Relaxed structures: Si2CGe

In Si2CGe, one C atom in 8 (site 2 of 2) was replaced by B or N. All runs used one cell of 32 atoms, in which the atoms and the lattice relaxed.

B substituting for C (site 2 of 2) in Si2CGe (R3m), 1 in 8, relaxed in PBEsol (GPAW):
{"group": "R3m", "cell": {"a": 6.828, "c": 36.043}, "sites": [["B", "3a", 0, 0, 0.7439], ["C", "3a", 0, 0, 0.0068], ["C", "9b", 0.002, 0.501, 0.0064], ["C", "9b", 0.0022, 0.5011, 0.7419], ["Ge", "3a", 0, 0, 0.2561], ["Ge", "3a", 0, 0, 0.4907], ["Ge", "9b", 0.167, 0.3339, 0.5878], ["Ge", "9b", 0.1715, 0.343, 0.8234], ["Si", "3a", 0, 0, 0.1919], ["Si", "3a", 0, 0, 0.4232], ["Si", "3a", 0, 0, 0.6893], ["Si", "3a", 0, 0, 0.9542], ["Si", "9b", 0.1673, 0.3346, 0.0224], ["Si", "9b", 0.1676, 0.3353, 0.2875], ["Si", "9b", 0.1689, 0.3379, 0.7562], ["Si", "9b", 0.1692, 0.3383, 0.5223]]}

N substituting for C (site 2 of 2) in Si2CGe (R3m), 1 in 8, relaxed in PBEsol (GPAW):
{"group": "R3m", "cell": {"a": 6.872, "c": 35.416}, "sites": [["C", "3a", 0, 0, 0.9931], ["C", "9b", 0.0027, 0.5014, 0.9924], ["C", "9b", 0.1676, 0.3352, 0.5911], ["Ge", "3a", 0, 0, 0.5094], ["Ge", "3a", 0, 0, 0.7442], ["Ge", "9b", 0.0005, 0.5003, 0.5098], ["Ge", "9b", 0.167, 0.334, 0.0782], ["N", "3a", 0, 0, 0.2584], ["Si", "3a", 0, 0, 0.0465], ["Si", "3a", 0, 0, 0.3104], ["Si", "3a", 0, 0, 0.5768], ["Si", "3a", 0, 0, 0.8109], ["Si", "9b", 0.0006, 0.5003, 0.8112], ["Si", "9b", 0.0008, 0.5004, 0.0459], ["Si", "9b", 0.0103, 0.5052, 0.5768], ["Si", "9b", 0.1671, 0.3343, 0.6447]]}
